Relaxed structures: BaHfS3

In BaHfS3, every Ba atom was replaced by Ca, Sr or Pb. Each began in the structure of BaHfS3, and the atoms and the lattice relaxed within its symmetry.

BaHfS3 (R-3), unstable to distortion according to a learned potential, relaxed in PBEsol (VASP):
{"group": "R-3", "cell": {"a": 6.759, "c": 19.418}, "sites": [["Ba", "6c", 0, 0, 0.1257], ["Hf", "6c", 0, 0, 0.3365], ["S", "18f", 0.0054, 0.4358, 0.9205]]}

BaHfS3 (R-3), unstable to distortion according to a learned potential, relaxed in r2SCAN (VASP):
{"group": "R-3", "cell": {"a": 6.84, "c": 19.824}, "sites": [["Ba", "6c", 0, 0, 0.1275], ["Hf", "6c", 0, 0, 0.3369], ["S", "18f", 0.0061, 0.5762, 0.9228]]}

BaHfS3 (R-3), unstable to distortion according to a learned potential, relaxed in revTPSS (VASP):
{"group": "R-3", "cell": {"a": 6.827, "c": 19.689}, "sites": [["Ba", "6c", 0, 0, 0.1261], ["Hf", "6c", 0, 0, 0.3366], ["S", "18f", 0.0057, 0.4355, 0.9213]]}

CaHfS3 (R-3), relaxed in PBEsol (VASP):
{"group": "R-3", "cell": {"a": 6.586, "c": 18.3}, "sites": [["Ca", "6c", 0, 0, 0.1422], ["Hf", "6c", 0, 0, 0.3406], ["S", "18f", 0.0109, 0.6235, 0.9197]]}

CaHfS3 (R-3), relaxed in r2SCAN (VASP):
{"group": "R-3", "cell": {"a": 6.633, "c": 18.569}, "sites": [["Ca", "6c", 0, 0, 0.1436], ["Hf", "6c", 0, 0, 0.3412], ["S", "18f", 0.0117, 0.6274, 0.9212]]}

SrHfS3 (R-3), relaxed in PBEsol (VASP):
{"group": "R-3", "cell": {"a": 6.706, "c": 18.84}, "sites": [["Hf", "6c", 0, 0, 0.3387], ["S", "18f", 0.0083, 0.5988, 0.9204], ["Sr", "6c", 0, 0, 0.1338]]}

SrHfS3 (R-3), relaxed in r2SCAN (VASP):
{"group": "R-3", "cell": {"a": 6.764, "c": 19.174}, "sites": [["Hf", "6c", 0, 0, 0.3393], ["S", "18f", 0.0091, 0.4038, 0.9225], ["Sr", "6c", 0, 0, 0.1362]]}

SrHfS3 (R-3), relaxed in revTPSS (VASP):
{"group": "R-3", "cell": {"a": 6.769, "c": 19.093}, "sites": [["Hf", "6c", 0, 0, 0.339], ["S", "18f", 0.0087, 0.6011, 0.9214], ["Sr", "6c", 0, 0, 0.1347]]}

PbHfS3 (R-3), relaxed in HSE06 (VASP):
{"group": "R-3", "cell": {"a": 6.662, "c": 19.594}, "sites": [["Hf", "6c", 0, 0, 0.3397], ["Pb", "6c", 0, 0, 0.138], ["S", "18f", 0.0101, 0.6213, 0.9254]]}

PbHfS3 (R-3), relaxed in PBEsol (VASP):
{"group": "R-3", "cell": {"a": 6.62, "c": 19.309}, "sites": [["Hf", "6c", 0, 0, 0.3405], ["Pb", "6c", 0, 0, 0.14], ["S", "18f", 0.0108, 0.6211, 0.9243]]}

PbHfS3 (R-3), relaxed in r2SCAN (VASP):
{"group": "R-3", "cell": {"a": 6.669, "c": 19.603}, "sites": [["Hf", "6c", 0, 0, 0.3398], ["Pb", "6c", 0, 0, 0.1383], ["S", "18f", 0.0094, 0.6221, 0.9255]]}

PbHfS3 (R-3), held on the lattice of BaHfS3, relaxed in HSE06 (VASP):
{"group": "R-3", "cell": {"a": 6.825, "c": 19.863}, "sites": [["Hf", "6c", 0, 0, 0.3394], ["Pb", "6c", 0, 0, 0.1353], ["S", "18f", 0.0107, 0.3885, 0.9274]]}

PbHfS3 (R-3), held on the lattice of BaHfS3, relaxed in PBEsol (VASP):
{"group": "R-3", "cell": {"a": 6.759, "c": 19.417}, "sites": [["Hf", "6c", 0, 0, 0.341], ["Pb", "6c", 0, 0, 0.1401], ["S", "18f", 0.0122, 0.391, 0.9255]]}

PbHfS3 (R-3), held on the lattice of BaHfS3, relaxed in r2SCAN (VASP):
{"group": "R-3", "cell": {"a": 6.84, "c": 19.824}, "sites": [["Hf", "6c", 0, 0, 0.3397], ["Pb", "6c", 0, 0, 0.1359], ["S", "18f", 0.0102, 0.6223, 0.9272]]}
